Monoclinic PdCuTe2Se2 from first principles

PdCuTe2Se2 was built from PdCuTe4 (P2/m) by making a 1 + 1 superlattice of Te and Se (010) planes ({11-20} on the underlying hexagonal axes).

How was it computed?
Structure relaxed by r2SCAN in our DFT code. Relaxed separately: the hybrid HSE06 (our DFT code), PBEsol (our DFT code) and the machine-learned potential SevenNet-0.

Computing times, on virtual CPUs of a shared AMD EPYC server
Method | k-points | One run
r2SCAN (our DFT code) | 9×7×5 | 81 s on 1 CPU
r2SCAN (GPAW) | 9×7×5 | not given
PBEsol (our DFT code) | 9×7×5 | 45 s on 1 CPU
rSCAN (VASP) | 9×7×5 | not given
TASK (VASP) | 9×7×5 | not given
HSEsol (our DFT code) | 9×7×5 | 71 s on 6 CPUs
HSE06 (our DFT code) | 9×7×5 | 63 s on 6 CPUs
SevenNet-0 | n/a | under 1 s on 1 CPU
PBEsol+DMFT (w2dynamics) | 10×8×6 | not given
One run is the wall time to compute the 6-atom cell from scratch, at fixed geometry with those k-points, plus any analysis of its bands, orbitals and charges, which differs between methods. DMFT's k-points and times are for primitive cells, which can have fewer atoms, and one run covers its bands and all the iterations of its loop.

A machine-learned potential finds that this structure, once disturbed, distorts and gains at least 17 meV per atom. HSE06 tends to make a metal's bands too wide and its moments too large, so a GGA is often nearer to measurement. The density of states is a broadened average over interpolated bands, and can be 20% or more from the value at the Fermi level itself.

Where are the atoms?
The crystal is monoclinic, P2/m (No. 10), with a = 5.011 Å, b = 3.846 Å, c = 6.832 Å, β = 93.5°. Its sites are Cu 1a (0, 0, 0); Pd 1f (0, 1/2, 1/2); Se 2m (0.243, 0, 0.696); Te 2n (0.294, 1/2, 0.190).

What is known of its stability?
At 0 K, PBEsol finds no imaginary vibration at the zone centre, though SevenNet-0 finds it unstable against strain.

What does the calculation predict?
Formation energy (eV/atom): r2SCAN gives −0.144, HSE06 gives −0.133, PBEsol gives −0.179, SevenNet-0 gives −0.190
Volume per atom (Å³): r2SCAN gives 21.90, HSE06 gives 21.57, PBEsol gives 21.06, SevenNet-0 gives 22.30
Bulk modulus (GPa): PBEsol gives 79
Density of states within 0.4 eV of E_F (states/eV per atom): r2SCAN gives 0.52, HSE06 gives 0.37, PBEsol gives 0.52
Shear modulus (GPa): PBEsol gives 28
Debye temperature from elasticity (K): PBEsol gives 231

It has no band gap in r2SCAN. It has none in HSEsol or HSE06 either. Dynamical mean-field theory (PBEsol+DMFT in w2dynamics; U = 9.4 eV and J = 0.98 eV on Cu d; U = 5.1 eV and J = 0.7 eV on Pd d; a static U of 3 eV on Se p and 2 eV on Te p) describes the paramagnet at 600 K. Such results depend on U and J, and some true Mott insulators stay metals. The paramagnet is a Fermi liquid. It has a mass enhancement of 1.0 and no large unscreened d moment.